Crystal record: SrCuOS (Cmcm)

The starting structure is that of SrCuO2 (Cmcm), with half of the O replaced by S in one ordered arrangement.

Method
We optimised the atoms and lattice with plane-wave PBEsol, keeping the symmetry. For comparison we relaxed it with the machine-learned potential MACE-MPA-0 and r2SCAN+rVV10.

Computing times, on virtual CPUs of a shared Intel Xeon (Granite Rapids) server
Method | k-points | One run
PBEsol | 9×8×9 | 60 s on 1 CPU
r2SCAN+rVV10 | 9×8×9 | 2.4 min on 1 CPU
MACE-MPA-0 | n/a | under 1 s on 1 CPU
One run is the wall time to compute the 8-atom cell from scratch, at fixed geometry with those k-points, plus any analysis of its bands, orbitals and charges, which differs between methods.

A machine-learned potential finds that this structure, once disturbed, distorts and gains at least 32 meV per atom. The density of states is a broadened average over interpolated bands, and can be 20% or more from the value at the Fermi level itself. The formation energy's elemental references include the S8 molecule.

Structure
The crystal is orthorhombic (Cmcm). Its primitive cell in POSCAR format:
SrCuOS
1.0
4.0169 0 0
0 0 4.1581
2.0084 -8.801 0
O S Cu Sr
2 2 2 2
Direct
0.9495 0.25 0.101
0.0505 0.75 0.899
0.8212 0.75 0.3576
0.1788 0.25 0.6424
0.0555 0.25 0.889
0.9445 0.75 0.111
0.6479 0.75 0.7042
0.3521 0.25 0.2958

Properties
Property | PBEsol | MACE-MPA-0 | r2SCAN+rVV10
Formation energy (eV/atom) | −1.402 | −1.413 | −1.602
Volume per atom (Å³) | 18.37 | 19.31 | 18.63
Bulk modulus (GPa) | 63 | 54 | n/a
Density of states at E_F (states/eV per atom) | 0.18 | n/a | 0.17
Shear modulus (GPa) | 31 | 28 | n/a
Highest phonon at Γ (cm⁻¹) | 535 | 479 | n/a

It has no band gap in PBEsol, and the states at the Fermi level are mainly Cu d and O p.

Stability
At 0 K, PBEsol finds no imaginary vibration at the zone centre.